Magnetic moments of Gd2IrGe3 (P63/mmc)

The starting structure is that of Er2RhSi3 (P63/mmc), with Er replaced by Gd, Rh replaced by Ir, and Si replaced by Ge.

VASP relaxed the atoms and the lattice in PBE+U, with PBE PAW potentials (Ge_d, Gd, Ir), a 520 eV cutoff, Gaussian smearing of 0.1 eV, U = 6 eV on Gd f and 4×4×3 k-points along the computed cell's own vectors. The spins are collinear and spin–orbit coupling is left out, so no moment has an orbital part. An atom's moment is the part within a sphere round it, so the atoms' moments needn't add up to the cell's. In a test, a search of spin orders like the one below ended with antiparallel spins for three in four known antiferromagnets, and with parallel ones for seven in eight ferromagnets.

Computing times, on virtual CPUs of a shared Intel Xeon server
Method | k-points | Work | Runs | Total CPU time
PBE+U (VASP) | 4×4×3 | 1 cell of 24 atoms, relaxed | 10 | 76 h
A total includes any relaxation, mostly from another method's geometry, and further runs for band edges, spin states, other properties or references, whose cells and meshes can differ.

The PBE+U formation energy is against the pure elements, each relaxed by the same method, and has no fitted corrections. In a test on known compounds, such values lay typically 0.05 eV per atom from measured enthalpies, and over 0.18 in one case of ten. It doesn't show whether the crystal is stable against other compounds.

The crystal is hexagonal (P63/mmc). Its 24-atom cell in fractional coordinates:
a, b, c = 8.495, 8.495, 8.086 Å; α, β, γ = 90°, 90°, 120°
Ge 0.8308 0.6617 0.0067
Ge 0.3383 0.1692 0.0067
Ge 0.8308 0.1692 0.0067
Ge 0.1692 0.8308 0.5067
Ge 0.6617 0.8308 0.9933
Ge 0.1692 0.3383 0.5067
Ge 0.6617 0.8308 0.5067
Ge 0.3383 0.1692 0.4933
Ge 0.8308 0.1692 0.4933
Ge 0.1692 0.8308 0.9933
Ge 0.1692 0.3383 0.9933
Ge 0.8308 0.6617 0.4933
Gd 0.4925 0.5075 0.75
Gd 0.4925 0.985 0.75
Gd 0.985 0.4925 0.25
Gd 0.5075 0.4925 0.25
Gd 0.5075 0.015 0.25
Gd 0.015 0.5075 0.75
Gd 0 0 0.25
Gd 0 0 0.75
Ir 0.6667 0.3333 0.5401
Ir 0.3333 0.6667 0.4599
Ir 0.3333 0.6667 0.0401
Ir 0.6667 0.3333 0.9599

Spin moments in μB, in the same order of atoms:
PBE+U: 0.00 0.00 0.00 0.00 0.00 0.00 0.00 0.00 0.00 0.00 0.00 0.00 6.90 6.90 6.90 −6.90 −6.90 −6.90 6.92 −6.92 0.00 0.00 0.00 0.00

Net spin moment of the 24-atom cell: PBE+U gives 0.00 μB
Formation energy: PBE+U gives −0.759 eV/atom
Volume: PBE+U gives 21.05 Å³ per atom

In PBE+U the state given has antiparallel spins that cancel, and no gap or one of under 0.1 eV. Its spins started with sizes of 7 μB on Gd. The crystal was first relaxed from a start with parallel spins, and two other patterns of signs were then tried at that geometry. The lower lay 4 meV per atom of Gd below the first state, so it was relaxed in its turn and is the one given. The first had parallel spins, with a net moment of 56.66 μB for this cell. So small a difference leaves the true order open. The relaxation kept the symmetry of the atoms and their starting spins. Any distortions of under 0.02 Å were then averaged out.